Relaxed structures: MoN

A uniaxial stress strained MoN along [0001]. Positive strain is tensile. The atoms and the rest of the lattice relaxed, so that the only stress is the imposed one.

MoN (P63/mmc), -0.8% uniaxial strain along [0001], relaxed in PBEsol (VASP):
{"group": "P6_3/mmc", "cell": {"a": 2.838, "c": 11.22}, "sites": [["Mo", "2a", 0, 0, 0], ["Mo", "2b", 0, 0, 0.25], ["N", "4f", "1/3", "2/3", 0.129]]}

MoN (P63/mmc), +0.8% uniaxial strain along [0001], relaxed in PBEsol (VASP):
{"group": "P6_3/mmc", "cell": {"a": 2.827, "c": 11.401}, "sites": [["Mo", "2a", 0, 0, 0], ["Mo", "2b", 0, 0, 0.25], ["N", "4f", "1/3", "2/3", 0.1293]]}

MoN (P63/mmc), +1.6% uniaxial strain along [0001], relaxed in PBEsol (VASP):
{"group": "P6_3/mmc", "cell": {"a": 2.822, "c": 11.492}, "sites": [["Mo", "2a", 0, 0, 0], ["Mo", "2b", 0, 0, 0.25], ["N", "4f", "1/3", "2/3", 0.1295]]}

MoN (P63/mmc), +1.6% uniaxial strain along [0001], other dimensions held, relaxed in PBEsol (VASP):
{"group": "P6_3/mmc", "cell": {"a": 2.833, "c": 11.492}, "sites": [["Mo", "2a", 0, 0, 0], ["Mo", "2b", 0, 0, 0.25], ["N", "4f", "1/3", "2/3", 0.1295]]}
